PtPdNi2 (Fm-3m)

The starting structure is a calculated one from the Alexandria database (agm002167299).

How was it computed?
r2SCAN: meta-GGA DFT (VASP), gave the structure
PBEsol: plane-wave DFT (GPAW), relaxed for itself
PBEsol+SOC: plane-wave DFT (VASP), at the r2SCAN geometry

Computing times, on virtual CPUs of a shared Intel Xeon server
Method | k-points | One run
r2SCAN (VASP) | 11×11×11 | not given
PBEsol (GPAW) | 11×11×11 | 3.2 min on 2 CPUs
PBEsol+SOC (VASP) | 11×11×11 | not given
mBEEF (VASP) | 11×11×11 | not given
SCAN (GPAW) | 11×11×11 | 3.1 min on 8 CPUs
RPA@PBEsol (VASP) | n/a | not given
PBEsol+DMFT (w2dynamics) | 18×18×18 | not given
One run is the wall time to compute the 4-atom cell from scratch, at fixed geometry with those k-points, plus any analysis of its bands, orbitals and charges, which differs between methods. The RPA's time for a cell covers about twenty starts of its program, on the primitive cell and several k-meshes, which count as one run. DMFT's k-points and times are for primitive cells, which can have fewer atoms, and one run covers its bands and all the iterations of its loop.

A machine-learned potential finds that this structure, once disturbed, distorts and gains at least 55 meV per atom. r2SCAN tends to overstate a metal's moments. Optical values are for the mean permittivity over polarisations, from direct transitions, broadened by 0.1 eV or more, and lack excitons, local fields and phonons. They have a k-mesh of their own (20×20×20), which can leave them a few per cent off. Free electrons have Gaussian fillings of 0.2 eV here, and an assumed damping of 0.1 eV. In tests on known metals, the reflectance of orange or red light was typically 5 points off, but up to 30 in coloured ones such as copper and gold. In tests on known crystals, the index and extinction at 193 nm were typically 0.1 off, and at times 0.6. The spins were started parallel, and another order may lie lower.

Where are the atoms?
data_PtPdNi2
_symmetry_space_group_name_H-M 'Fm-3m'
_symmetry_Int_Tables_number 225
_cell_length_a 5.933
_cell_length_b 5.933
_cell_length_c 5.933
_cell_angle_alpha 90
_cell_angle_beta 90
_cell_angle_gamma 90
loop_
_atom_site_label
_atom_site_fract_x
_atom_site_fract_y
_atom_site_fract_z
Ni1 0.25 0.25 0.25
Pd1 0 0 0
Pt1 0 0 0.5

What does the calculation predict?
Property | Method and value
Formation energy (eV/atom) | r2SCAN gives −0.013, PBEsol gives 0.035
Spin moment per atom (μB) | r2SCAN gives 0.60, PBEsol gives 0.10, PBEsol+SOC gives 0.16
Volume per atom (Å³) | r2SCAN gives 13.06, PBEsol gives 12.67
Reflectance at 589 nm (%) | r2SCAN gives 64.7
Refractive index at 589 nm | r2SCAN gives 2.10
Extinction coefficient at 193 nm | r2SCAN gives 1.76

It has no band gap in r2SCAN. All-electron LDA in the program Elk has no result, as it failed a test of convergence. The hybrid HSE06 in the program VASP has no result, as it failed a test of convergence. Dynamical mean-field theory (PBEsol+DMFT in w2dynamics; U = 8.5 eV and J = 0.93 eV on Ni d; U = 5.1 eV and J = 0.7 eV on Pd d) describes the paramagnet at 600 K. Such results depend on U and J. The paramagnet is a Fermi liquid. It has a mass enhancement of 2.0 and no large unscreened d moment.

What is known of its stability?
At 0 K, PBEsol in the program VASP finds no imaginary vibration at the zone centre, though LDA in the program VASP finds it unstable against strain. The RPA's numerical error is about 5 meV per atom in a crystal with a clear gap and 15 in one without (40 in a magnetic metal), or at times three times that, so it doesn't resolve smaller differences. Its formation energies count from magnetic elements whose own energies can be 0.1 to 0.2 eV per atom off. In RPA@PBEsol (VASP), at the r2SCAN geometry and so with some strain energy, this crystal's formation energy from the elements is 0.007 eV/atom.